Relaxed structures: NiCu3Al4

A uniaxial stress strained NiCu3Al4 along [100]. Positive strain is tensile. The atoms and the rest of the lattice relaxed, so that the only stress is the imposed one.

NiCu3Al4 (Pmmm), +1.2% uniaxial strain along [100], relaxed in PBEsol (VASP):
{"group": "Pmmm", "cell": {"a": 2.927, "b": 4.153, "c": 8.286}, "sites": [["Al", "1e", 0, 0.5, 0], ["Al", "1g", 0, 0.5, 0.5], ["Al", "2q", 0, 0, 0.2415], ["Cu", "1d", 0.5, 0, 0.5], ["Cu", "2t", 0.5, 0.5, 0.2513], ["Ni", "1b", 0.5, 0, 0]]}

NiCu3Al4 (Pmmm), +2.4% uniaxial strain along [100], relaxed in PBEsol (VASP):
{"group": "Pmmm", "cell": {"a": 2.962, "b": 4.124, "c": 8.246}, "sites": [["Al", "1e", 0, 0.5, 0], ["Al", "1g", 0, 0.5, 0.5], ["Al", "2q", 0, 0, 0.2416], ["Cu", "1d", 0.5, 0, 0.5], ["Cu", "2t", 0.5, 0.5, 0.2514], ["Ni", "1b", 0.5, 0, 0]]}

NiCu3Al4 (Pmmm), +3.6% uniaxial strain along [100], relaxed in PBEsol (VASP):
{"group": "Pmmm", "cell": {"a": 2.997, "b": 4.098, "c": 8.202}, "sites": [["Al", "1e", 0, 0.5, 0], ["Al", "1g", 0, 0.5, 0.5], ["Al", "2q", 0, 0, 0.2419], ["Cu", "1d", 0.5, 0, 0.5], ["Cu", "2t", 0.5, 0.5, 0.2514], ["Ni", "1b", 0.5, 0, 0]]}

NiCu3Al4 (Pmmm), +3.6% uniaxial strain along [100], other dimensions held, relaxed in PBEsol (VASP):
{"group": "Pmmm", "cell": {"a": 2.997, "b": 4.175, "c": 8.321}, "sites": [["Al", "1e", 0, 0.5, 0], ["Al", "1g", 0, 0.5, 0.5], ["Al", "2q", 0, 0, 0.2411], ["Cu", "1d", 0.5, 0, 0.5], ["Cu", "2t", 0.5, 0.5, 0.2514], ["Ni", "1b", 0.5, 0, 0]]}
